Relaxed structures: RuNiAl2

Biaxial strain was applied to RuNiAl2 in the (110) plane. Positive strain is tensile. The atoms and the rest of the lattice relaxed, so that the only stress is the imposed one.

RuNiAl2 (P4/mmm), -1% biaxial strain in the (110) plane, relaxed in PBEsol (Quantum ESPRESSO):
{"group": "Cmmm", "cell": {"a": 4.159, "b": 4.227, "c": 5.616}, "sites": [["Al", "4k", 0, 0, 0.2513], ["Ni", "2c", 0, 0.5, 0.5], ["Ru", "2b", 0, 0.5, 0]]}

RuNiAl2 (P4/mmm), +1% biaxial strain in the (110) plane, relaxed in PBEsol (Quantum ESPRESSO):
{"group": "Cmmm", "cell": {"a": 4.176, "b": 4.243, "c": 5.73}, "sites": [["Al", "4k", 0, 0, 0.2504], ["Ni", "2c", 0, 0.5, 0.5], ["Ru", "2b", 0, 0.5, 0]]}

RuNiAl2 (P4/mmm), +2% biaxial strain in the (110) plane, relaxed in PBEsol (Quantum ESPRESSO):
{"group": "Cmmm", "cell": {"a": 4.152, "b": 4.285, "c": 5.786}, "sites": [["Al", "4k", 0, 0, 0.2499], ["Ni", "2c", 0, 0.5, 0.5], ["Ru", "2b", 0, 0.5, 0]]}

RuNiAl2 (P4/mmm), +2% biaxial strain in the (110) plane, other dimensions held, relaxed in PBEsol (Quantum ESPRESSO):
{"group": "Cmmm", "cell": {"a": 4.201, "b": 4.285, "c": 5.786}, "sites": [["Al", "4k", 0, 0, 0.2492], ["Ni", "2c", 0, 0.5, 0.5], ["Ru", "2b", 0, 0.5, 0]]}
